Relaxed structures: AgCu2SbSe4

One point defect at a time was put into AgCu2SbSe4: Ag-on-Se antisite; Sb-on-Se antisite. The perfect cell has 32 atoms. Its lattice was held, and the atoms relaxed.

A neutral Ag-on-Se antisite in AgCu2SbSe4 (I-42m), 32-atom cell, relaxed in r2SCAN:
32
Lattice="-5.8464 5.8464 0 -5.8464 -5.8464 0 5.8464 0 11.3042" pbc="T T T"
Sb -2.926 -2.92 0.046
Ag -6.025 0.179 0.136
Ag -5.573 5.573 0.218
Se -7.496 -1.461 1.534
Se -4.386 1.649 1.534
Se -4.561 -4.202 1.621
Se -1.644 -1.285 1.621
Cu -8.977 0.062 2.726
Cu -5.908 3.131 2.726
Cu -6.038 -2.769 2.921
Cu -3.077 0.192 2.921
Se -7.322 1.476 3.794
Se -4.476 -1.37 4.148
Se -4.454 4.454 4.125
Se -1.596 1.596 4.172
Ag -2.865 -2.981 5.507
Sb -5.965 0.119 5.6
Sb -0.068 0.068 5.684
Ag -3.075 3.075 5.913
Se -1.403 -1.6 7.243
Se 1.6 1.403 7.243
Se -4.385 1.26 7.418
Se -1.26 4.385 7.418
Cu 0.44 -2.684 8.222
Cu 2.684 -0.44 8.222
Cu -2.776 -0.188 8.574
Cu 0.188 2.776 8.574
Ag -1.073 -4.773 9.145
Se -1.508 1.508 9.617
Se -4.215 -1.631 9.826
Se 1.397 -1.397 9.93
Sb -2.644 -3.202 11.19

A neutral Ag-on-Se antisite in AgCu2SbSe4 (I-42m), 32-atom cell, relaxed in PBEsol:
32
Lattice="-5.7736 5.7736 0 -5.7736 -5.7736 0 5.7736 0 11.2849" pbc="T T T"
Sb -2.884 -2.89 0.069
Ag -5.97 0.196 0.123
Ag -5.552 5.552 0.171
Se -7.388 -1.425 1.532
Se -4.348 1.614 1.532
Se -4.552 -4.166 1.637
Se -1.607 -1.222 1.637
Cu -8.882 0.051 2.707
Cu -5.825 3.108 2.707
Cu -5.969 -2.72 2.938
Cu -3.053 0.196 2.938
Se -7.242 1.469 3.735
Se -4.377 4.377 4.121
Se -4.392 -1.382 4.15
Se -1.626 1.626 4.191
Ag -2.796 -2.978 5.488
Sb -5.901 0.127 5.588
Sb -0.075 0.075 5.68
Ag -3.066 3.066 5.951
Se -1.389 -1.627 7.229
Se 1.627 1.389 7.229
Se -4.302 1.233 7.418
Se -1.233 4.302 7.418
Cu 0.464 -2.642 8.221
Cu 2.642 -0.464 8.221
Cu -2.731 -0.216 8.55
Cu 0.216 2.731 8.55
Ag -1.054 -4.72 9.075
Se -1.473 1.473 9.573
Se -4.185 -1.589 9.814
Se 1.358 -1.358 9.937
Sb -2.586 -3.187 11.145

A neutral Sb-on-Se antisite in AgCu2SbSe4 (I-42m), 32-atom cell, relaxed in r2SCAN:
32
Lattice="-5.8464 5.8464 0 -5.8464 -5.8464 0 5.8464 0 11.3042" pbc="T T T"
Ag -5.803 -5.549 0.05
Ag -5.903 0.008 0.023
Sb -8.618 2.947 0.011
Sb -3.025 2.953 0.06
Se -7.507 -1.328 1.615
Se -1.486 -1.278 1.586
Se -4.489 1.565 1.614
Se -4.368 -4.124 1.654
Cu -5.894 -2.655 2.782
Cu -2.934 0.174 2.85
Cu -5.888 3.121 2.849
Cu -8.877 0.197 2.914
Se -1.368 1.581 3.964
Se -4.364 -1.342 4.089
Se -7.278 1.563 4.059
Se -4.47 4.559 4.141
Sb -5.821 0.082 5.639
Ag -3.024 2.912 5.565
Ag -2.997 -2.901 5.698
Sb -0.377 -0.129 5.658
Se 1.281 1.298 7.075
Se -1.388 4.344 7.131
Se -4.053 1.145 7.248
Se -1.522 -2.2 7.818
Cu 2.791 -0.169 8.217
Cu 0.592 -3.107 8.439
Cu 0.006 2.828 8.401
Cu -2.827 -0.371 8.752
Sb -1.535 -4.373 9.417
Se -1.49 1.399 9.603
Se 1.566 -1.463 9.812
Se -4.604 -1.528 9.875

A neutral Sb-on-Se antisite in AgCu2SbSe4 (I-42m), 32-atom cell, relaxed in PBEsol:
32
Lattice="-5.7736 5.7736 0 -5.7736 -5.7736 0 5.7736 0 11.2849" pbc="T T T"
Ag -5.879 0.036 0.025
Sb -8.517 2.894 0.027
Sb -2.952 2.883 0.046
Ag -5.718 -5.54 0.056
Se -7.419 -1.28 1.628
Se -1.478 -1.215 1.596
Se -4.478 1.539 1.612
Se -4.398 -4.079 1.669
Cu -5.855 -2.595 2.815
Cu -5.845 3.087 2.831
Cu -8.839 0.178 2.892
Cu -2.947 0.182 2.857
Se -7.246 1.548 3.987
Se -1.387 1.567 3.965
Se -4.303 -1.342 4.102
Se -4.421 4.455 4.153
Sb -5.752 0.135 5.636
Ag -2.977 2.872 5.587
Ag -2.929 -2.874 5.668
Sb -0.393 -0.146 5.687
Se 1.307 1.295 7.064
Se -1.373 4.271 7.124
Se -3.936 1.141 7.273
Se -1.463 -2.173 7.73
Cu 2.749 -0.198 8.209
Cu 0.623 -3.049 8.438
Cu 0.056 2.822 8.378
Cu -2.722 -0.385 8.706
Sb -1.454 -4.371 9.379
Se -1.428 1.39 9.543
Se -4.504 -1.484 9.827
Se 1.518 -1.405 9.828
